Computed properties of Ga3CoN (R3m)

Ga3CoN was modelled from Fe3CoN (R3m; itself made from Fe4N by substitution) by replacing Fe by Ga.

Method
We optimised the atoms and lattice with plane-wave PBE in VASP, keeping the symmetry. For comparison we relaxed it with the machine-learned potential PET-OMat-S.

Computing times, on virtual CPUs of a shared server
Method | k-points | One run
PBE (VASP) | 10×10×10 | 1.8 min on 1 CPU
r2SCAN (VASP) | 10×10×10 | 5.3 min on 4 CPUs
PET-OMat-S | n/a | under 1 s on 1 CPU
One run is the wall time to compute the 5-atom cell from scratch, at fixed geometry with those k-points, plus any analysis of its bands, orbitals and charges, which differs between methods.

A machine-learned potential finds that this structure, once disturbed, distorts and gains at least 92 meV per atom. The density of states is a broadened average over interpolated bands, and can be 20% or more from the value at the Fermi level itself. The properties listed below are for a state with no moment on Co.

Structure
The crystal is trigonal (R3m). Its primitive cell in fractional coordinates:
a, b, c = 4.104, 4.104, 4.104 Å; α, β, γ = 90.87°, 90.87°, 90.87°
N 0.9762 0.9762 0.9762
Ga 0.2809 0.2809 0.7561
Ga 0.7561 0.2809 0.2809
Ga 0.2809 0.7561 0.2809
Co 0.7058 0.7058 0.7058

Stability
At 0 K, PET-OMat-S finds it unstable, with imaginary vibration at the zone centre (down to 71i cm⁻¹). In PBE it is unstable against its elements.

Properties
Property | Method and value
Formation energy (eV/atom) | PBE gives 0.211, PET-OMat-S gives 0.192
Volume per atom (Å³) | PBE gives 13.82, PET-OMat-S gives 13.70
Density of states at E_F (states/eV per atom) | PBE gives 0.66

It has no band gap in PBE.